Ta3VMoC5 (Cm)

Ta3VMoC5 was modelled from Ti3V2C5 (C2/m; itself made from TiC by substitution) by replacing 50% of the V by Mo in an ordered pattern, then replacing Ti by Ta.

We optimised the atoms and lattice with plane-wave r2SCAN in our DFT code, keeping the symmetry. For comparison we relaxed it with the hybrid HSE06 (our DFT code) and PBEsol (our DFT code).

Computing times, on virtual CPUs of a shared AMD EPYC server
Method | k-points | One run
r2SCAN (our DFT code) | 8×8×8 | 2.3 min on 1 CPU
r2SCAN (VASP) | 8×8×8 | not given
PBEsol (our DFT code) | 8×8×8 | 77 s on 1 CPU
MS0 (VASP) | 8×8×8 | not given
r2SCAN+SOC (our DFT code) | 8×8×8 | 2.9 min on 2 CPUs
HSE06 (our DFT code) | 8×8×8 | 85 s on 8 CPUs
One run is the wall time to compute the 10-atom cell from scratch, at fixed geometry with those k-points, plus any analysis of its bands, orbitals and charges, which differs between methods.

The formation energy's elemental references include diamond-cubic C. HSE06 tends to make a metal's bands too wide and its moments too large, so a GGA is often nearer to measurement. The density of states is a broadened average over interpolated bands, and can be 20% or more from the value at the Fermi level itself.

data_Ta3VMoC5
_symmetry_space_group_name_H-M 'Cm'
_symmetry_Int_Tables_number 8
_cell_length_a 9.817
_cell_length_b 4.385
_cell_length_c 6.958
_cell_angle_alpha 90
_cell_angle_beta 134.83
_cell_angle_gamma 90
loop_
_atom_site_label
_atom_site_fract_x
_atom_site_fract_y
_atom_site_fract_z
C1 0.199 0 0.0984
C2 0.4056 0 0.7025
C3 0.6057 0 0.3043
C4 0.7985 0 0.9042
C5 0.995 0 0.492
Ta1 0.9081 0 0.7064
Ta2 0.0955 0 0.2965
Ta3 0.4979 0 0.4946
Mo1 0.3104 0 0.9071
V1 0.6843 0 0.0939

Property | r2SCAN | HSE06 | PBEsol
Formation energy (eV/atom) | −0.534 | −0.505 | −0.485
Volume per atom (Å³) | 10.62 | 10.48 | 10.42
Density of states at E_F (states/eV per atom) | 0.37 | 0.27 | 0.41

It has no band gap in r2SCAN, and the states at the Fermi level are mainly V d, Ta d and Mo d. It has none in HSE06 either.

At 0 K, the machine-learned potential PET-OMat-S finds it unstable, with imaginary vibration in a supercell of 80 atoms (down to 110i cm⁻¹).